AlGaV2O8 (Cm)

This crystal was derived from AlVO4 (C2/m) by replacing 50% of the Al by Ga in an ordered pattern.

How was it computed?
Our DFT code relaxed the cell in HSE06, with our DFT code's soft PAW datasets, plane waves to 420 eV, Gaussian smearing of 0.02 eV, and energies, forces and stresses corrected to twice the k-points along each axis by r2SCAN's change. A copy was also relaxed with r2SCAN (our DFT code) and the machine-learned potential MACE-MPA-0.

Computing times, on virtual CPUs of a shared AMD EPYC server
Method | k-points | One run
HSE06 (our DFT code) | 4×4×3 | 95 s on 1 CPU
r2SCAN (our DFT code) | 7×7×4 | 80 s on 1 CPU
r2SCAN+rVV10 (our DFT code) | 7×7×4 | 41 s on 1 CPU
r2SCAN-L (VASP) | 7×7×4 | not given
HSE12 (our DFT code) | 4×4×3 | 96 s on 1 CPU
MACE-MPA-0 | n/a | under 1 s on 1 CPU
One run is the wall time to compute the 12-atom cell from scratch, at fixed geometry with those k-points, plus any analysis of its bands, orbitals and charges, which differs between methods. Semilocal runs correct the energies, forces and stresses of HSE06 (our DFT code) and HSE12 (our DFT code) for a coarse k-mesh, and a single run's time leaves them out.

The HSE06 k-mesh is coarse, which can put its gap about 0.05 eV off.

Where are the atoms?
The crystal is monoclinic (Cm). Its primitive cell in extended XYZ format, in Å:
12
Lattice="5.8877 -1.8 -0.0022 5.8877 1.8 -0.0022 -1.9533 0 6.2115" pbc="T T T"
O -0.131 0 2.141
O 9.903 0 4.122
O -0.322 0 6.211
O 8.184 0 6.16
O 1.794 0 4.07
O 8.089 0 2.234
O 3.778 0 1.831
O 6.1 0 4.321
Ga 1.752 0 1.949
Al 8.028 0 4.258
V -0.266 0 4.591
V 10.069 0 1.567

What does the calculation predict?
Band gap (eV): HSE06 gives 3.93, r2SCAN gives 2.60
Formation energy (eV/atom): HSE06 gives −2.430, r2SCAN gives −2.573
Volume per atom (Å³): HSE06 gives 10.97, r2SCAN gives 10.97, MACE-MPA-0 gives 11.53
Bulk modulus (GPa): MACE-MPA-0 gives 134
Shear modulus (GPa): MACE-MPA-0 gives 57
Debye temperature from elasticity (K): MACE-MPA-0 gives 563

In HSE06 the gap is indirect. The hybrid HSE12 in our DFT code disagrees on the shear modulus, giving 75 GPa.

What is known of its stability?
At 0 K, HSE06 finds no imaginary vibration at the zone centre. Its HSE06 energy of mixing from AlVO4 and GaVO4 in the C2/m structure is +6 meV/atom.